Relaxed structures: VN

The outermost plane of V on both faces of a (11-20) film of VN was replaced by Ti or W. The film has 12 atoms in its cell. They relaxed, at the in-plane lattice that an earlier step gave it.

A (11-20) film of VN, about 8 Å thick, relaxed in PBEsol (GPAW) (doubtful):
12
Lattice="2.6211 0 0 0 4.6946 0 0 0 19.7749" pbc="T T F"
N 0 0.691 6.576
V 1.311 4.018 6.58
V 1.311 1.554 7.826
N 0 3.115 7.828
N 0 0.79 9.216
V 1.311 3.917 9.208
V 1.311 1.57 10.567
N 0 3.137 10.558
N 0 0.767 11.947
V 1.311 3.901 11.949
V 1.311 1.671 13.195
N 0 3.038 13.198

A (11-20) film of VN, about 8 Å thick, with Ti for the outermost V, spin-polarized, relaxed in PBEsol (GPAW):
12
Lattice="2.6211 0 0 0 4.6946 0 0 0 19.5727" pbc="T T F"
Ti 1.311 4.011 6.37
N 0 0.755 6.468
V 1.311 1.537 7.739
N 0 3.112 7.717
N 0 0.77 9.115
V 1.311 3.899 9.102
V 1.311 1.552 10.471
N 0 3.117 10.457
V 1.311 3.884 11.834
N 0 0.765 11.856
N 0 3.102 13.105
Ti 1.311 1.664 13.202

A (11-20) film of VN, about 8 Å thick, with W for the outermost V, relaxed in PBEsol (GPAW) (doubtful):
12
Lattice="2.6211 0 0 0 4.6946 0 0 0 19.5727" pbc="T T F"
N 0 0.752 6.387
W 1.311 3.967 6.382
V 1.311 1.552 7.711
N 0 3.102 7.744
N 0 0.791 9.108
V 1.311 3.92 9.12
V 1.311 1.573 10.453
N 0 3.138 10.465
N 0 0.755 11.829
V 1.311 3.899 11.862
W 1.311 1.62 13.191
N 0 3.099 13.185
